Crystal record: Hf3ZrCN3 (Amm2)

Hf3ZrCN3 was built from Hf4CN3 (Cmmm; itself made from HfN by substitution) by replacing 25% of the Hf by Zr in an ordered pattern.

The geometry is from PBE (VASP, 520 eV cutoff) under symmetry constraints. Values from the machine-learned potential PET-OMAD-S and r2SCAN (our DFT code) follow a separate relaxation.

Computing times, on virtual CPUs of a shared Intel Xeon (Granite Rapids) server
Method | k-points | One run
PBE (VASP) | 8×8×12 | not given
r2SCAN (our DFT code) | 8×8×12 | 2.5 min on 2 CPUs
PET-OMAD-S | n/a | under 1 s on 1 CPU
One run is the wall time to compute the 8-atom cell from scratch, at fixed geometry with those k-points, plus any analysis of its bands, orbitals and charges, which differs between methods.

The density of states is a broadened average over interpolated bands, and can be 20% or more from the value at the Fermi level itself. The formation energy's elemental references include diamond-cubic C.

Orthorhombic, Amm2 (No. 38), with a = 3.237 Å, b = 6.483 Å, c = 9.160 Å
C 2a (0, 0, 0.998)
N 2a (0, 0, 0.503), 4e (1/2, 0.256, 0.249)
Zr 2a (0, 0, 0.248)
Hf 4e (1/2, 0.247, 0.000), 2a (0, 0, 0.752)

At 0 K, PET-OMAD-S finds no imaginary vibration in a supercell of 16 atoms. Its PBE energy of mixing from Hf4CN3 and Zr4CN3 in the Cmmm structure is −6 meV/atom.

Formation energy (eV/atom): PBE gives −1.613, PET-OMAD-S gives −1.766, r2SCAN gives −1.759
Volume per atom (Å³): PBE gives 12.01, PET-OMAD-S gives 11.69, r2SCAN gives 11.95
Bulk modulus (GPa): PET-OMAD-S gives 249
Density of states within 0.4 eV of E_F (states/eV per atom): PBE gives 0.27, r2SCAN gives 0.26

It has no band gap in PBE, and the states at the Fermi level are mainly Hf d and Zr d.